Relaxed structures: Pb4BiSbBr2

The Br and Sb atoms of Pb4BiSbBr2 were arranged in different patterns on the sites that they share. All patterns used one cell of 16 atoms with 6 of these sites, and the atoms and the lattice relaxed.

Pb4BiSbBr2 (Imma), unstable to distortion according to a learned potential, relaxed in PBEsol (VASP):
{"group": "Imma", "cell": {"a": 9.103, "b": 12.85, "c": 8.931}, "sites": [["Bi", "4c", 0.25, 0.25, 0.25], ["Br", "4b", 0, 0, 0.5], ["Br", "4d", 0.25, 0.25, 0.75], ["Pb", "4e", 0, 0.25, 0.0044], ["Pb", "4e", 0, 0.25, 0.4868], ["Pb", "8g", 0.25, 0.0048, 0.25], ["Sb", "4a", 0, 0, 0]]}

Pb4BiSbBr2 (Cmmm), relaxed in r2SCAN (VASP):
{"group": "Cmmm", "cell": {"a": 9.208, "b": 12.782, "c": 4.598}, "sites": [["Bi", "2d", 0, 0, 0.5], ["Br", "4e", 0.25, 0.25, 0], ["Pb", "4g", 0.2456, 0.5, 0], ["Pb", "4j", 0, 0.2523, 0.5], ["Sb", "2c", 0, 0.5, 0.5]]}

Pb4BiSbBr2 (Cmmm), relaxed in PBEsol (VASP):
{"group": "Cmmm", "cell": {"a": 9.064, "b": 12.646, "c": 4.521}, "sites": [["Bi", "2d", 0, 0, 0.5], ["Br", "4e", 0.25, 0.25, 0], ["Pb", "4g", 0.2454, 0.5, 0], ["Pb", "4j", 0, 0.2522, 0.5], ["Sb", "2c", 0, 0.5, 0.5]]}

Pb4BiSbBr2 (P-1), unstable to distortion according to a learned potential, relaxed in PBEsol (VASP):
{"group": "P-1", "cell": {"a": 8.972, "b": 9.025, "c": 9.03, "alpha": 60.32, "beta": 60.66, "gamma": 60.65}, "sites": [["Bi", "1f", 0.5, 0, 0.5], ["Bi", "1g", 0, 0.5, 0.5], ["Br", "1a", 0, 0, 0], ["Br", "1b", 0, 0, 0.5], ["Br", "1c", 0, 0.5, 0], ["Br", "1h", 0.5, 0.5, 0.5], ["Pb", "2i", 0.2573, 0.2427, 0.7473], ["Pb", "2i", 0.2599, 0.2512, 0.2446], ["Pb", "2i", 0.2607, 0.7435, 0.2393], ["Pb", "2i", 0.2665, 0.7462, 0.7539], ["Sb", "1d", 0.5, 0, 0], ["Sb", "1e", 0.5, 0.5, 0]]}
